Computed properties of BaLa2Nb2O9 (I4/mmm)

This crystal was derived from BaBi2Nb2O9 (I4/mmm) by replacing Bi by La.

Method
Structure relaxed by r2SCAN+D3(BJ) in the program VASP. Also run on that structure: the hybrid HSE06+D3(BJ) (VASP). Relaxed separately: rev-vdW-DF2 (VASP).

Computing times, on virtual CPUs of a shared Intel Xeon server
Method | k-points | One run
r2SCAN+D3(BJ) (VASP) | 6×6×6 | 4 min on 4 CPUs
rev-vdW-DF2 (VASP) | 6×6×6 | 3.3 min on 4 CPUs
r2SCAN (VASP) | 6×6×6 | 7.5 min on 2 CPUs
TASK (VASP) | 6×6×6 | 7.3 min on 2 CPUs
HSE06+D3(BJ) (VASP) | 3×3×3 | 7 min on 12 CPUs
DD-RSH-CAM (VASP) | 3×3×3 | 8.6 min on 12 CPUs
One run is the wall time to compute the 14-atom cell from scratch, at fixed geometry with those k-points, plus any analysis of its bands, orbitals and charges, which differs between methods. One run of DD-RSH-CAM (VASP) leaves out the run for its permittivity.

Optical values are for the mean permittivity over polarisations, from direct transitions, broadened by 0.1 eV or more, and lack excitons, local fields and phonons. They have a k-mesh of their own (8×8×8), which can leave them a few per cent off. For HSE06+D3(BJ) they come from the transitions of r2SCAN+D3(BJ), all moved by the difference between the direct gaps, which can jump by a few tenths of an eV where that gap changes its k-point or its bands. The onset of absorption is not the band gap. In tests on known crystals, it was typically 23% too low in PBEsol and 8% too low in r2SCAN, but 9% too high with the hybrid HSE06.

Structure
The crystal is tetragonal (I4/mmm). Its primitive cell in POSCAR format:
BaLa2Nb2O9
1.0
0 -3.9837 0
-3.9837 0 0
1.9919 -1.9919 -12.3762
O Nb Ba La
9 2 1 2
Direct
0.5 0.5 0
0.75 0.75 0.5
0.25 0.25 0.5
0.338 0.662 0.3239
0.662 0.338 0.6761
0.5817 0.9183 0.8365
0.4183 0.0817 0.1635
0.0817 0.4183 0.8365
0.9183 0.5817 0.1635
0.412 0.588 0.1759
0.588 0.412 0.8241
0 0 0
0.1998 0.8002 0.6003
0.8002 0.1998 0.3997

Properties
Band gap (eV): r2SCAN+D3(BJ) gives 1.91, HSE06+D3(BJ) gives 2.78, rev-vdW-DF2 gives 1.51
Formation energy (eV/atom): r2SCAN+D3(BJ) gives −3.428, rev-vdW-DF2 gives −3.317
Volume per atom (Å³): r2SCAN+D3(BJ) gives 14.03, rev-vdW-DF2 gives 14.15
Onset of strong absorption (10 per μm), in eV: r2SCAN+D3(BJ) gives 3.52, HSE06+D3(BJ) gives 4.32, rev-vdW-DF2 gives 3.10

In r2SCAN+D3(BJ) the gap is indirect; the valence edge is mainly O p; the conduction edge is mainly Nb d. The hybrid DD-RSH-CAM in the program VASP disagrees on the band gap, giving 3.66 eV.

Stability
At 0 K, the machine-learned potential MACE-MPA-0+D3(BJ) finds it unstable against strain.